Relaxed structures: MnPSe3

In a sheet of MnPSe3, every Se atom was replaced by S or Te. Each began in the structure of MnPSe3, and the atoms and the in-plane lattice relaxed within its symmetry.

A sheet of MnPSe3, spin-polarized, relaxed in LDA (VASP):
10
Lattice="6.0983 0 0 -3.0492 5.2813 0 0 0 16.3623" pbc="T T F"
Se 2.276 0 6.728
Se -1.138 1.971 6.728
Se 1.911 3.31 6.728
P 0 0 7.073
Mn 3.049 1.76 8.181
Mn 0 3.521 8.181
P 0 0 9.289
Se 3.822 0 9.634
Se 1.138 1.971 9.634
Se -1.911 3.31 9.634

A sheet of MnPS3, spin-polarized, relaxed in LDA (VASP):
10
Lattice="5.6817 0 0 -2.8408 4.9205 0 0 0 16.188" pbc="T T F"
S 2.046 0 6.671
S -1.023 1.772 6.671
S 1.818 3.148 6.671
P 0 0 6.998
Mn 2.841 1.64 8.094
Mn 0 3.28 8.094
P 0 0 9.19
S 3.635 0 9.517
S 1.023 1.772 9.517
S -1.818 3.148 9.517

A sheet of MnPTe3, spin-polarized, relaxed in LDA (VASP):
10
Lattice="6.6099 0 0 -3.3049 5.7243 0 0 0 16.6601" pbc="T T F"
Te 2.529 0 6.788
Te -1.265 2.191 6.788
Te 2.04 3.534 6.788
P 0 0 7.239
Mn 3.305 1.908 8.33
Mn 0 3.816 8.33
P 0 0 9.421
Te 4.08 0 9.872
Te 1.265 2.191 9.872
Te -2.04 3.534 9.872

A sheet of MnPS3, held on the lattice of MnPSe3, spin-polarized, relaxed in LDA (VASP):
10
Lattice="6.0939 0 0 -3.0469 5.2775 0 0 0 16.3623" pbc="T T F"
S 2.014 0 6.671
S -1.007 1.744 6.671
S 2.04 3.533 6.671
P 0 0 7.094
Mn 3.047 1.759 8.181
Mn 0 3.518 8.181
P 0 0 9.268
S 4.08 0 9.691
S 1.007 1.744 9.691
S -2.04 3.533 9.691
